Computed properties of Co4Si3Ge (Im-3m)

This crystal was modelled from CoSi (P213) by relaxing it anew from the CsCl type structure, then replacing 25% of the Si by Ge in an ordered pattern.

We optimised the atoms and lattice with plane-wave PBEsol in VASP, keeping the symmetry. For comparison we relaxed it with the machine-learned potential PET-OMat-S.

Computing times, on virtual CPUs of a shared server
Method | k-points | One run
PBEsol (VASP) | 10×10×10 | 4.1 min on 1 CPU
PET-OMat-S | n/a | under 1 s on 1 CPU
One run is the wall time to compute the 8-atom cell from scratch, at fixed geometry with those k-points, plus any analysis of its bands, orbitals and charges, which differs between methods.

The density of states is a broadened average over interpolated bands, and can be 20% or more from the value at the Fermi level itself. Bulk Co4Si3Ge was computed with parallel spins. At its relaxed geometry under PBEsol, the lower of two antiparallel starts ends within 15 meV per magnetic atom, so the true order is left open. The k-mesh alone can make changes of about 3% in the density of states, so its trend here is hardly resolved.

data_Co4Si3Ge
_symmetry_space_group_name_H-M 'Im-3m'
_symmetry_Int_Tables_number 229
_cell_length_a 5.574
_cell_length_b 5.574
_cell_length_c 5.574
_cell_angle_alpha 90
_cell_angle_beta 90
_cell_angle_gamma 90
loop_
_atom_site_label
_atom_site_fract_x
_atom_site_fract_y
_atom_site_fract_z
Ge1 0 0 0
Si1 0 0 0.5
Co1 0.25 0.25 0.25

At 0 K, PET-OMat-S finds no imaginary vibration in a supercell of 64 atoms. Its PBEsol energy of mixing from CoSi and CoGe in the Pm-3m structure is +28 meV/atom.

Formation energy (eV/atom): PBEsol gives −0.399, PET-OMat-S gives −0.287
Spin moment per atom (μB): PBEsol gives 0.27
Volume per atom (Å³): PBEsol gives 10.83, PET-OMat-S gives 11.23
Bulk modulus (GPa): PET-OMat-S gives 188
Density of states within 0.4 eV of E_F (states/eV per atom): PBEsol gives 0.69

It has no band gap in PBEsol, and the states at the Fermi level are mainly Co d.